Relaxed structures: Sr3CaO4

One point defect at a time was put into Sr3CaO4: O vacancy (next to 2 Ca and 4 Sr); Ca-on-Sr antisite; He interstitial. The perfect cell has 32 atoms. Its lattice was held, and the atoms relaxed.

Sr3CaO4 (Pm-3m), relaxed in r2SCAN+rVV10 (our DFT code):
{"group": "Pm-3m", "cell": {"a": 5.064}, "sites": [["Ca", "1a", 0, 0, 0], ["O", "1b", 0.5, 0.5, 0.5], ["O", "3d", 0, 0, 0.5], ["Sr", "3c", 0, 0.5, 0.5]]}

Sr3CaO4 (Pm-3m), relaxed in optB88-vdW (CP2K):
{"group": "Pm-3m", "cell": {"a": 5.119}, "sites": [["Ca", "1a", 0, 0, 0], ["O", "1b", 0.5, 0.5, 0.5], ["O", "3d", 0, 0, 0.5], ["Sr", "3c", 0, 0.5, 0.5]]}

A neutral O vacancy (next to 2 Ca and 4 Sr) in Sr3CaO4 (Pm-3m), 32-atom cell, relaxed in HSE06 (our DFT code):
{"group": "I4/mmm", "cell": {"a": 10.154, "c": 10.154}, "sites": [["Ca", "4d", 0, 0.5, 0.25], ["Ca", "4e", 0, 0, 0.2625], ["O", "2b", 0, 0, 0.5], ["O", "4c", 0, 0.5, 0], ["O", "8h", 0.2495, 0.2495, 0.5], ["O", "16n", 0, 0.2524, 0.2517], ["Sr", "8f", 0.25, 0.25, 0.25], ["Sr", "8i", 0, 0.2541, 0], ["Sr", "8j", 0, 0.2519, 0.5]]}

A neutral O vacancy (next to 2 Ca and 4 Sr) in Sr3CaO4 (Pm-3m), 32-atom cell, relaxed in PBEsol (our DFT code):
{"group": "I4/mmm", "cell": {"a": 10.094, "c": 10.094}, "sites": [["Ca", "4d", 0, 0.5, 0.25], ["Ca", "4e", 0, 0, 0.2626], ["O", "2b", 0, 0, 0.5], ["O", "4c", 0, 0.5, 0], ["O", "8h", 0.2496, 0.2496, 0.5], ["O", "16n", 0, 0.2522, 0.2515], ["Sr", "8f", 0.25, 0.25, 0.25], ["Sr", "8i", 0, 0.2537, 0], ["Sr", "8j", 0, 0.2519, 0.5]]}

A neutral O vacancy (next to 2 Ca and 4 Sr) in Sr3CaO4 (Pm-3m), 32-atom cell, relaxed in r2SCAN (our DFT code):
{"group": "I4/mmm", "cell": {"a": 10.163, "c": 10.163}, "sites": [["Ca", "4d", 0, 0.5, 0.25], ["Ca", "4e", 0, 0, 0.2626], ["O", "2b", 0, 0, 0.5], ["O", "4c", 0, 0.5, 0], ["O", "8h", 0.2495, 0.2495, 0.5], ["O", "16n", 0, 0.2523, 0.2516], ["Sr", "8f", 0.25, 0.25, 0.25], ["Sr", "8i", 0, 0.2538, 0], ["Sr", "8j", 0, 0.2519, 0.5]]}

A neutral O vacancy (next to 2 Ca and 4 Sr) in Sr3CaO4 (Pm-3m), 32-atom cell, relaxed in r2SCAN+rVV10 (our DFT code):
{"group": "I4/mmm", "cell": {"a": 10.127, "c": 10.127}, "sites": [["Ca", "4d", 0, 0.5, 0.25], ["Ca", "4e", 0, 0, 0.2624], ["O", "2b", 0, 0, 0.5], ["O", "4c", 0, 0.5, 0], ["O", "8h", 0.2495, 0.2495, 0.5], ["O", "16n", 0, 0.2523, 0.2516], ["Sr", "8f", 0.25, 0.25, 0.25], ["Sr", "8i", 0, 0.2536, 0], ["Sr", "8j", 0, 0.2519, 0.5]]}

A neutral Ca-on-Sr antisite in Sr3CaO4 (Pm-3m), 32-atom cell, relaxed in HSE06 (our DFT code):
{"group": "I4/mmm", "cell": {"a": 10.154, "c": 10.154}, "sites": [["Ca", "2a", 0, 0, 0], ["Ca", "8h", 0.2475, 0.2475, 0], ["O", "4d", 0, 0.5, 0.25], ["O", "4e", 0, 0, 0.2432], ["O", "8f", 0.25, 0.25, 0.25], ["O", "8i", 0, 0.2436, 0], ["O", "8j", 0, 0.2502, 0.5], ["Sr", "2b", 0, 0, 0.5], ["Sr", "4c", 0, 0.5, 0], ["Sr", "16n", 0, 0.2488, 0.2491]]}

A neutral Ca-on-Sr antisite in Sr3CaO4 (Pm-3m), 32-atom cell, relaxed in PBEsol (our DFT code):
{"group": "I4/mmm", "cell": {"a": 10.094, "c": 10.094}, "sites": [["Ca", "2a", 0, 0, 0], ["Ca", "8h", 0.2475, 0.2475, 0], ["O", "4d", 0, 0.5, 0.25], ["O", "4e", 0, 0, 0.243], ["O", "8f", 0.25, 0.25, 0.25], ["O", "8i", 0, 0.2436, 0], ["O", "8j", 0, 0.2502, 0.5], ["Sr", "2b", 0, 0, 0.5], ["Sr", "4c", 0, 0.5, 0], ["Sr", "16n", 0, 0.2488, 0.2492]]}

A neutral Ca-on-Sr antisite in Sr3CaO4 (Pm-3m), 32-atom cell, relaxed in r2SCAN (our DFT code):
{"group": "I4/mmm", "cell": {"a": 10.163, "c": 10.163}, "sites": [["Ca", "2a", 0, 0, 0], ["Ca", "8h", 0.2475, 0.2475, 0], ["O", "4d", 0, 0.5, 0.25], ["O", "4e", 0, 0, 0.2429], ["O", "8f", 0.25, 0.25, 0.25], ["O", "8i", 0, 0.2434, 0], ["O", "8j", 0, 0.2502, 0.5], ["Sr", "2b", 0, 0, 0.5], ["Sr", "4c", 0, 0.5, 0], ["Sr", "16n", 0, 0.2488, 0.2492]]}

A neutral Ca-on-Sr antisite in Sr3CaO4 (Pm-3m), 32-atom cell, relaxed in r2SCAN+rVV10 (our DFT code):
{"group": "I4/mmm", "cell": {"a": 10.127, "c": 10.127}, "sites": [["Ca", "2a", 0, 0, 0], ["Ca", "8h", 0.2476, 0.2476, 0], ["O", "4d", 0, 0.5, 0.25], ["O", "4e", 0, 0, 0.2428], ["O", "8f", 0.25, 0.25, 0.25], ["O", "8i", 0, 0.2434, 0], ["O", "8j", 0, 0.2502, 0.5], ["Sr", "2b", 0, 0, 0.5], ["Sr", "4c", 0, 0.5, 0], ["Sr", "16n", 0, 0.2488, 0.2491]]}

A neutral Ca-on-Sr antisite in Sr3CaO4 (Pm-3m), 32-atom cell, relaxed in optB88-vdW (CP2K):
{"group": "I4/mmm", "cell": {"a": 10.237, "c": 10.237}, "sites": [["Ca", "2a", 0, 0, 0], ["Ca", "8h", 0.2473, 0.2473, 0], ["O", "4d", 0, 0.5, 0.25], ["O", "4e", 0, 0, 0.2431], ["O", "8f", 0.25, 0.25, 0.25], ["O", "8i", 0, 0.2432, 0], ["O", "8j", 0, 0.2506, 0.5], ["Sr", "2b", 0, 0, 0.5], ["Sr", "4c", 0, 0.5, 0], ["Sr", "16n", 0, 0.2488, 0.2492]]}

A neutral He interstitial in Sr3CaO4 (Pm-3m), 32-atom cell, relaxed in HSE06 (our DFT code):
{"group": "R3m", "cell": {"a": 14.36, "c": 8.794}, "sites": [["Ca", "3a", 0, 0, 0.0229], ["Ca", "9b", 0.1675, 0.3351, 0.3353], ["He", "3a", 0, 0, 0.7729], ["O", "3a", 0, 0, 0.4973], ["O", "9b", 0.0004, 0.5002, 0.5002], ["O", "9b", 0.0807, 0.1614, 0.1619], ["O", "9b", 0.1802, 0.0901, 0.8266], ["O", "18c", 0.0001, 0.2498, 0.4985], ["Sr", "9b", 0.0851, 0.1702, 0.6646], ["Sr", "9b", 0.1677, 0.0838, 0.3355], ["Sr", "18c", 0.0834, 0.4164, 0.6657]]}

A neutral He interstitial in Sr3CaO4 (Pm-3m), 32-atom cell, relaxed in PBEsol (our DFT code):
{"group": "R3m", "cell": {"a": 14.274, "c": 8.741}, "sites": [["Ca", "3a", 0, 0, 0.0231], ["Ca", "9b", 0.1674, 0.3348, 0.3359], ["He", "3a", 0, 0, 0.7731], ["O", "3a", 0, 0, 0.4977], ["O", "9b", 0.0003, 0.5001, 0.5004], ["O", "9b", 0.0805, 0.1609, 0.1615], ["O", "9b", 0.1807, 0.0903, 0.8258], ["O", "18c", 0.0008, 0.2502, 0.4979], ["Sr", "9b", 0.0851, 0.1701, 0.6649], ["Sr", "9b", 0.1677, 0.0838, 0.3358], ["Sr", "18c", 0.0834, 0.4164, 0.666]]}

A neutral He interstitial in Sr3CaO4 (Pm-3m), 32-atom cell, relaxed in r2SCAN (our DFT code):
{"group": "R3m", "cell": {"a": 14.373, "c": 8.802}, "sites": [["Ca", "3a", 0, 0, 0.0221], ["Ca", "9b", 0.1675, 0.3349, 0.3354], ["He", "3a", 0, 0, 0.7726], ["O", "3a", 0, 0, 0.4976], ["O", "9b", 0.0003, 0.5001, 0.5003], ["O", "9b", 0.0806, 0.1612, 0.1618], ["O", "9b", 0.1802, 0.0901, 0.8264], ["O", "18c", 0.0004, 0.25, 0.4983], ["Sr", "9b", 0.085, 0.1701, 0.6648], ["Sr", "9b", 0.1676, 0.0838, 0.3355], ["Sr", "18c", 0.0834, 0.4164, 0.6659]]}

A neutral He interstitial in Sr3CaO4 (Pm-3m), 32-atom cell, relaxed in r2SCAN+rVV10 (our DFT code):
{"group": "R3m", "cell": {"a": 14.322, "c": 8.77}, "sites": [["Ca", "3a", 0, 0, 0.0202], ["Ca", "9b", 0.1674, 0.3347, 0.3349], ["He", "3a", 0, 0, 0.7712], ["O", "3a", 0, 0, 0.4974], ["O", "9b", 0.0002, 0.5001, 0.5003], ["O", "9b", 0.0808, 0.1617, 0.1621], ["O", "9b", 0.1795, 0.0897, 0.827], ["O", "18c", 0.0002, 0.2499, 0.4985], ["Sr", "9b", 0.085, 0.1701, 0.6649], ["Sr", "9b", 0.1675, 0.0838, 0.3353], ["Sr", "18c", 0.0833, 0.4164, 0.666]]}
